Relaxed structures: Sc3In5

One point defect at a time was put into Sc3In5: In vacancy (site 2 of 3); In vacancy (site 3 of 3). The perfect cell has 32 atoms. Its lattice was held, and the atoms relaxed.

A neutral In vacancy (site 2 of 3) in Sc3In5 (Cmmm), 32-atom cell, relaxed in r2SCAN:
{"group": "C2/m", "cell": {"a": 17.793, "b": 9.018, "c": 12.641, "beta": 134.73}, "sites": [["In", "2b", 0, 0.5, 0], ["In", "2c", 0, 0, 0.5], ["In", "2d", 0, 0.5, 0.5], ["In", "4i", 0.2326, 0, 0.2368], ["In", "4i", 0.2457, 0, 0.0004], ["In", "4i", 0.2463, 0.5, 0.4915], ["In", "4i", 0.249, 0, 0.7495], ["In", "8j", 0.1124, 0.2478, 0.2431], ["In", "8j", 0.1153, 0.2489, 0.748], ["Sc", "4i", 0.0018, 0.5, 0.75], ["Sc", "4i", 0.004, 0, 0.2528], ["Sc", "8j", 0.136, 0.2566, 0.0181], ["Sc", "8j", 0.1362, 0.2526, 0.5204]]}

A neutral In vacancy (site 2 of 3) in Sc3In5 (Cmmm), 32-atom cell, relaxed in PBEsol:
{"group": "C2/m", "cell": {"a": 17.612, "b": 8.921, "c": 12.522, "beta": 134.69}, "sites": [["In", "2a", 0, 0, 0], ["In", "2b", 0, 0.5, 0], ["In", "2d", 0, 0.5, 0.5], ["In", "4i", 0.2331, 0, 0.7371], ["In", "4i", 0.2461, 0, 0.5005], ["In", "4i", 0.2465, 0.5, 0.9921], ["In", "4i", 0.2491, 0, 0.2498], ["In", "8j", 0.1128, 0.2478, 0.7432], ["In", "8j", 0.1156, 0.2492, 0.2483], ["Sc", "4i", 0.0017, 0.5, 0.2503], ["Sc", "4i", 0.0035, 0, 0.7519], ["Sc", "8j", 0.1353, 0.2561, 0.5171], ["Sc", "8j", 0.1355, 0.2523, 0.0192]]}

A neutral In vacancy (site 3 of 3) in Sc3In5 (Cmmm), 32-atom cell, relaxed in r2SCAN:
{"group": "Fmm2", "cell": {"a": 9.018, "b": 17.962, "c": 17.793}, "sites": [["In", "4a", 0, 0, 0.1327], ["In", "4a", 0, 0, 0.3628], ["In", "4a", 0, 0, 0.862], ["In", "8b", 0.25, 0.25, 0.2534], ["In", "8c", 0, 0.2454, 0.1153], ["In", "8c", 0, 0.2484, 0.384], ["In", "8d", 0.2434, 0, 0.5082], ["In", "16e", 0.2422, 0.1257, 0.6253], ["In", "16e", 0.2494, 0.1218, 0.3754], ["Sc", "8b", 0.25, 0.25, 0.4981], ["Sc", "8c", 0, 0.114, 0.9991], ["Sc", "8c", 0, 0.1153, 0.5022], ["Sc", "8c", 0, 0.1332, 0.2497], ["Sc", "8c", 0, 0.138, 0.7519], ["Sc", "8d", 0.2385, 0, 0.7409]]}

A neutral In vacancy (site 3 of 3) in Sc3In5 (Cmmm), 32-atom cell, relaxed in PBEsol:
{"group": "Fmm2", "cell": {"a": 8.921, "b": 17.803, "c": 17.612}, "sites": [["In", "4a", 0, 0, 0.137], ["In", "4a", 0, 0, 0.3671], ["In", "4a", 0, 0, 0.6367], ["In", "8b", 0.25, 0.25, 0.2471], ["In", "8c", 0, 0.2457, 0.3844], ["In", "8c", 0, 0.2485, 0.1162], ["In", "8d", 0.2436, 0, 0.9925], ["In", "16e", 0.2421, 0.1257, 0.8747], ["In", "16e", 0.2494, 0.1219, 0.1247], ["Sc", "8b", 0.25, 0.25, 0.002], ["Sc", "8c", 0, 0.1146, 0.5005], ["Sc", "8c", 0, 0.1158, 0.9979], ["Sc", "8c", 0, 0.1327, 0.2504], ["Sc", "8c", 0, 0.1373, 0.7479], ["Sc", "8d", 0.2374, 0, 0.7589]]}
